Relaxed structures: Ti5CuAl4

In Ti5CuAl4, every Ti atom was replaced by Nb, Mo or Ta. Each began in the structure of Ti5CuAl4, and the atoms and the lattice relaxed within its symmetry.

Ti5CuAl4 (P4/mmm), relaxed in BEEF-vdW (VASP):
{"group": "P4/mmm", "cell": {"a": 2.818, "c": 19.926}, "sites": [["Al", "2h", 0.5, 0.5, 0.1026], ["Al", "2h", 0.5, 0.5, 0.307], ["Cu", "1d", 0.5, 0.5, 0.5], ["Ti", "1a", 0, 0, 0], ["Ti", "2g", 0, 0, 0.2051], ["Ti", "2g", 0, 0, 0.4067]]}

Nb5CuAl4 (P4/mmm), relaxed in PBEsol (VASP):
{"group": "P4/mmm", "cell": {"a": 2.793, "c": 20.518}, "sites": [["Al", "2h", 0.5, 0.5, 0.102], ["Al", "2h", 0.5, 0.5, 0.3072], ["Cu", "1d", 0.5, 0.5, 0.5], ["Nb", "1a", 0, 0, 0], ["Nb", "2g", 0, 0, 0.204], ["Nb", "2g", 0, 0, 0.4077]]}

Nb5CuAl4 (P4/mmm), relaxed in BEEF-vdW (VASP):
{"group": "P4/mmm", "cell": {"a": 2.825, "c": 20.71}, "sites": [["Al", "2h", 0.5, 0.5, 0.1016], ["Al", "2h", 0.5, 0.5, 0.306], ["Cu", "1d", 0.5, 0.5, 0.5], ["Nb", "1a", 0, 0, 0], ["Nb", "2g", 0, 0, 0.2032], ["Nb", "2g", 0, 0, 0.4059]]}

Mo5CuAl4 (P4/mmm), unstable to distortion according to a learned potential, relaxed in PBEsol (VASP):
{"group": "P4/mmm", "cell": {"a": 2.689, "c": 20.285}, "sites": [["Al", "2h", 0.5, 0.5, 0.1014], ["Al", "2h", 0.5, 0.5, 0.3057], ["Cu", "1d", 0.5, 0.5, 0.5], ["Mo", "1a", 0, 0, 0], ["Mo", "2g", 0, 0, 0.2039], ["Mo", "2g", 0, 0, 0.4058]]}

Mo5CuAl4 (P4/mmm), unstable to distortion according to a learned potential, relaxed in BEEF-vdW (VASP):
{"group": "P4/mmm", "cell": {"a": 2.719, "c": 20.505}, "sites": [["Al", "2h", 0.5, 0.5, 0.1009], ["Al", "2h", 0.5, 0.5, 0.3044], ["Cu", "1d", 0.5, 0.5, 0.5], ["Mo", "1a", 0, 0, 0], ["Mo", "2g", 0, 0, 0.203], ["Mo", "2g", 0, 0, 0.4039]]}

Ta5CuAl4 (P4/mmm), relaxed in PBEsol (VASP):
{"group": "P4/mmm", "cell": {"a": 2.796, "c": 20.494}, "sites": [["Al", "2h", 0.5, 0.5, 0.102], ["Al", "2h", 0.5, 0.5, 0.3074], ["Cu", "1d", 0.5, 0.5, 0.5], ["Ta", "1a", 0, 0, 0], ["Ta", "2g", 0, 0, 0.204], ["Ta", "2g", 0, 0, 0.4078]]}

Ta5CuAl4 (P4/mmm), relaxed in BEEF-vdW (VASP):
{"group": "P4/mmm", "cell": {"a": 2.828, "c": 20.641}, "sites": [["Al", "2h", 0.5, 0.5, 0.1016], ["Al", "2h", 0.5, 0.5, 0.3063], ["Cu", "1d", 0.5, 0.5, 0.5], ["Ta", "1a", 0, 0, 0], ["Ta", "2g", 0, 0, 0.2032], ["Ta", "2g", 0, 0, 0.4061]]}

Mo5CuAl4 (P4/mmm), held on the lattice of Ti5CuAl4, relaxed in r2SCAN (VASP):
{"group": "P4/mmm", "cell": {"a": 2.809, "c": 19.832}, "sites": [["Al", "2h", 0.5, 0.5, 0.1019], ["Al", "2h", 0.5, 0.5, 0.3067], ["Cu", "1d", 0.5, 0.5, 0.5], ["Mo", "1a", 0, 0, 0], ["Mo", "2g", 0, 0, 0.2048], ["Mo", "2g", 0, 0, 0.4075]]}

Mo5CuAl4 (P4/mmm), held on the lattice of Ti5CuAl4, relaxed in PBEsol (VASP):
{"group": "P4/mmm", "cell": {"a": 2.79, "c": 19.721}, "sites": [["Al", "2h", 0.5, 0.5, 0.102], ["Al", "2h", 0.5, 0.5, 0.3069], ["Cu", "1d", 0.5, 0.5, 0.5], ["Mo", "1a", 0, 0, 0], ["Mo", "2g", 0, 0, 0.2049], ["Mo", "2g", 0, 0, 0.4079]]}

Mo5CuAl4 (P4/mmm), held on the lattice of Ti5CuAl4, relaxed in BEEF-vdW (VASP):
{"group": "P4/mmm", "cell": {"a": 2.818, "c": 19.928}, "sites": [["Al", "2h", 0.5, 0.5, 0.1014], ["Al", "2h", 0.5, 0.5, 0.3055], ["Cu", "1d", 0.5, 0.5, 0.5], ["Mo", "1a", 0, 0, 0], ["Mo", "2g", 0, 0, 0.2039], ["Mo", "2g", 0, 0, 0.4059]]}
